Relaxed structures: IrRhNi2Al4

Films of IrRhNi2Al4 with (110) faces were cut to different thicknesses. Each has the bulk's composition, and bare surfaces. The in-plane lattice was held at the bulk's, and all atoms relaxed.

The (110) surface of IrRhNi2Al4 (P4/mmm), 4.1 Å film, relaxed in r2SCAN:
16
Lattice="11.639 0 0 0 4.1574 0 0 0 15.075" pbc="T T F"
Al 4.385 0 6.416
Al 7.254 0 6.416
Al 1.489 0 6.495
Al 10.15 0 6.495
Rh 0 2.079 6.52
Ir 5.82 2.079 6.515
Ni 2.956 2.079 6.634
Ni 8.683 2.079 6.634
Ni 2.956 0 8.441
Ni 8.683 0 8.441
Rh 0 0 8.555
Ir 5.82 0 8.56
Al 1.489 2.079 8.58
Al 10.15 2.079 8.58
Al 4.385 2.079 8.659
Al 7.254 2.079 8.659

The (110) surface of IrRhNi2Al4 (P4/mmm), 4.1 Å film, relaxed in PBEsol:
16
Lattice="11.6428 0 0 0 4.1498 0 0 0 15.075" pbc="T T F"
Al 4.384 0 6.397
Al 7.259 0 6.397
Al 1.487 0 6.477
Al 10.156 0 6.477
Rh 0 2.075 6.531
Ir 5.821 2.075 6.526
Ni 2.958 2.075 6.649
Ni 8.685 2.075 6.649
Ni 2.958 0 8.426
Ni 8.685 0 8.426
Rh 0 0 8.544
Ir 5.821 0 8.549
Al 1.487 2.075 8.598
Al 10.156 2.075 8.598
Al 4.384 2.075 8.678
Al 7.259 2.075 8.678

The (110) surface of IrRhNi2Al4 (P4/mmm), 6.2 Å film, relaxed in r2SCAN:
24
Lattice="11.639 0 0 0 4.1574 0 0 0 17.15" pbc="T T F"
Al 1.514 0 6.448
Al 4.36 0 6.373
Al 7.279 0 6.373
Al 10.125 0 6.448
Rh 0 2.079 6.549
Ir 5.82 2.079 6.543
Ni 2.925 2.079 6.649
Ni 8.714 2.079 6.649
Rh 0 0 8.575
Ni 2.931 0 8.575
Ir 5.82 0 8.575
Ni 8.708 0 8.575
Al 1.478 2.079 8.575
Al 4.352 2.079 8.575
Al 7.287 2.079 8.575
Al 10.161 2.079 8.575
Ni 2.925 2.079 10.501
Ni 8.714 2.079 10.501
Rh 0 2.079 10.601
Ir 5.82 2.079 10.607
Al 1.514 0 10.702
Al 10.125 0 10.702
Al 4.36 0 10.777
Al 7.279 0 10.777

The (110) surface of IrRhNi2Al4 (P4/mmm), 6.2 Å film, relaxed in PBEsol:
24
Lattice="11.6428 0 0 0 4.1498 0 0 0 17.15" pbc="T T F"
Al 1.506 0 6.442
Al 4.361 0 6.369
Al 7.282 0 6.369
Al 10.137 0 6.442
Rh 0 2.075 6.558
Ni 2.925 2.075 6.649
Ir 5.821 2.075 6.55
Ni 8.718 2.075 6.649
Rh 0 0 8.575
Ni 2.93 0 8.575
Ir 5.821 0 8.575
Ni 8.713 0 8.575
Al 1.479 2.075 8.575
Al 4.347 2.075 8.575
Al 7.296 2.075 8.575
Al 10.163 2.075 8.575
Ni 2.925 2.075 10.501
Ni 8.718 2.075 10.501
Rh 0 2.075 10.592
Ir 5.821 2.075 10.6
Al 1.506 0 10.708
Al 10.137 0 10.708
Al 4.361 0 10.781
Al 7.282 0 10.781

The (110) surface of IrRhNi2Al4 (P4/mmm), 8.3 Å film, relaxed in r2SCAN:
32
Lattice="11.639 0 0 0 4.1574 0 0 0 19.225" pbc="T T F"
Al 1.509 0 6.439
Al 4.351 0 6.383
Al 7.288 0 6.383
Al 10.13 0 6.439
Rh 0 2.079 6.553
Ni 2.923 2.079 6.614
Ir 5.82 2.079 6.558
Ni 8.716 2.079 6.614
Rh 0 0 8.605
Ni 2.912 0 8.607
Ir 5.82 0 8.612
Ni 8.727 0 8.607
Al 1.498 2.079 8.554
Al 4.314 2.079 8.556
Al 7.325 2.079 8.556
Al 10.141 2.079 8.554
Rh 0 2.079 10.62
Ni 2.912 2.079 10.618
Ir 5.82 2.079 10.613
Ni 8.727 2.079 10.618
Al 1.498 0 10.671
Al 4.314 0 10.669
Al 7.325 0 10.669
Al 10.141 0 10.671
Ni 2.923 0 12.611
Ni 8.716 0 12.611
Rh 0 0 12.672
Ir 5.82 0 12.667
Al 1.509 2.079 12.786
Al 4.351 2.079 12.842
Al 7.288 2.079 12.842
Al 10.13 2.079 12.786

The (110) surface of IrRhNi2Al4 (P4/mmm), 8.3 Å film, relaxed in PBEsol:
32
Lattice="11.6428 0 0 0 4.1498 0 0 0 19.225" pbc="T T F"
Al 1.504 0 6.434
Al 4.352 0 6.376
Al 7.29 0 6.376
Al 10.139 0 6.434
Rh 0 2.075 6.565
Ni 2.924 2.075 6.617
Ir 5.821 2.075 6.568
Ni 8.719 2.075 6.617
Rh 0 0 8.607
Ni 2.912 0 8.603
Ir 5.821 0 8.612
Ni 8.731 0 8.603
Al 1.499 2.075 8.559
Al 4.312 2.075 8.561
Al 7.331 2.075 8.561
Al 10.144 2.075 8.559
Rh 0 2.075 10.618
Ni 2.912 2.075 10.622
Ir 5.821 2.075 10.613
Ni 8.731 2.075 10.622
Al 1.499 0 10.666
Al 4.312 0 10.664
Al 7.331 0 10.664
Al 10.144 0 10.666
Ni 2.924 0 12.608
Ni 8.719 0 12.608
Rh 0 0 12.66
Ir 5.821 0 12.657
Al 1.504 2.075 12.791
Al 4.352 2.075 12.849
Al 7.29 2.075 12.849
Al 10.139 2.075 12.791

The (110) surface of IrRhNi2Al4 (P4/mmm), 10.4 Å film, relaxed in r2SCAN:
40
Lattice="11.639 0 0 0 4.1574 0 0 0 21.3" pbc="T T F"
Al 1.504 0 6.425
Al 4.354 0 6.376
Al 7.285 0 6.376
Al 10.135 0 6.425
Rh 0 2.079 6.559
Ni 2.927 2.079 6.614
Ir 5.82 2.079 6.572
Ni 8.712 2.079 6.614
Rh 0 0 8.613
Ni 2.912 0 8.575
Ir 5.82 0 8.629
Ni 8.727 0 8.575
Al 1.497 2.079 8.553
Al 4.311 2.079 8.565
Al 7.328 2.079 8.565
Al 10.142 2.079 8.553
Al 1.517 0 10.65
Al 4.28 0 10.65
Al 7.359 0 10.65
Al 10.122 0 10.65
Rh 0 2.079 10.65
Ni 2.898 2.079 10.65
Ir 5.82 2.079 10.65
Ni 8.741 2.079 10.65
Rh 0 0 12.687
Ni 2.912 0 12.725
Ir 5.82 0 12.671
Ni 8.727 0 12.725
Al 1.497 2.079 12.747
Al 4.311 2.079 12.735
Al 7.328 2.079 12.735
Al 10.142 2.079 12.747
Rh 0 2.079 14.741
Ni 2.927 2.079 14.686
Ir 5.82 2.079 14.728
Ni 8.712 2.079 14.686
Al 1.504 0 14.875
Al 4.354 0 14.924
Al 7.285 0 14.924
Al 10.135 0 14.875

The (110) surface of IrRhNi2Al4 (P4/mmm), 10.4 Å film, relaxed in PBEsol:
40
Lattice="11.6428 0 0 0 4.1498 0 0 0 21.3" pbc="T T F"
Al 1.499 0 6.423
Al 4.354 0 6.374
Al 7.289 0 6.374
Al 10.144 0 6.423
Rh 0 2.075 6.573
Ni 2.927 2.075 6.62
Ir 5.821 2.075 6.583
Ni 8.716 2.075 6.62
Rh 0 0 8.619
Ni 2.912 0 8.576
Ir 5.821 0 8.632
Ni 8.731 0 8.576
Al 1.497 2.075 8.559
Al 4.31 2.075 8.571
Al 7.333 2.075 8.571
Al 10.146 2.075 8.559
Al 1.517 0 10.65
Al 4.28 0 10.65
Al 7.363 0 10.65
Al 10.126 0 10.65
Rh 0 2.075 10.65
Ni 2.898 2.075 10.65
Ir 5.821 2.075 10.65
Ni 8.745 2.075 10.65
Rh 0 0 12.681
Ni 2.912 0 12.724
Ir 5.821 0 12.668
Ni 8.731 0 12.724
Al 1.497 2.075 12.741
Al 4.31 2.075 12.729
Al 7.333 2.075 12.729
Al 10.146 2.075 12.741
Rh 0 2.075 14.727
Ni 2.927 2.075 14.68
Ir 5.821 2.075 14.717
Ni 8.716 2.075 14.68
Al 1.499 0 14.877
Al 4.354 0 14.926
Al 7.289 0 14.926
Al 10.144 0 14.877
